Computed properties of MgCo2Sn2S2 (C2/m)

The starting structure is that of Co3Sn2S2 (R-3m), with 1/3 of the Co replaced by Mg in one ordered arrangement.

VASP relaxed the cell in PBE, with PBE PAW potentials (Mg, S, Co, Sn_d), a 450 eV cutoff, Gaussian smearing of 0.1 eV. A copy was also relaxed with the machine-learned potential PET-OMat-S.

Computing times, on virtual CPUs of a shared server
Method | k-points | One run
PBE (VASP) | 8×8×8 | 2.3 min on 8 CPUs
PET-OMat-S | n/a | under 1 s on 1 CPU
One run is the wall time to compute the 7-atom cell from scratch, at fixed geometry with those k-points, plus any analysis of its bands, orbitals and charges, which differs between methods.

The density of states is a broadened average over interpolated bands, and can be 20% or more from the value at the Fermi level itself. The formation energy's elemental references include the S8 molecule. Bulk MgCo2Sn2S2 was computed with parallel spins. At its relaxed geometry under PBE, the lower of two antiparallel starts ends within 15 meV per magnetic atom, so the true order is left open.

The crystal is monoclinic (C2/m). Its primitive cell in extended XYZ format, in Å:
7
Lattice="-2.8005 -1.6254 4.6352 0.1294 3.2354 4.6352 -2.6972 1.6257 -4.6354" pbc="T T T"
Mg -1.349 0.813 -2.318
S -2.546 1.535 5.34
S -2.822 1.701 -0.705
Co 0.065 1.618 2.318
Co -1.4 -0.813 2.318
Sn -2.684 1.618 2.318
Sn 0 0 0

At 0 K, PET-OMat-S finds it unstable, with imaginary vibration at the zone centre (down to 48i cm⁻¹).

Property | PBE | PET-OMat-S
Formation energy (eV/atom) | −0.237 | −0.241
Spin moment per atom (μB) | 0.12 | n/a
Volume per atom (Å³) | 17.70 | 17.77
Bulk modulus (GPa) | n/a | 62
Density of states at E_F (states/eV per atom) | 0.48 | n/a

It has no band gap in PBE.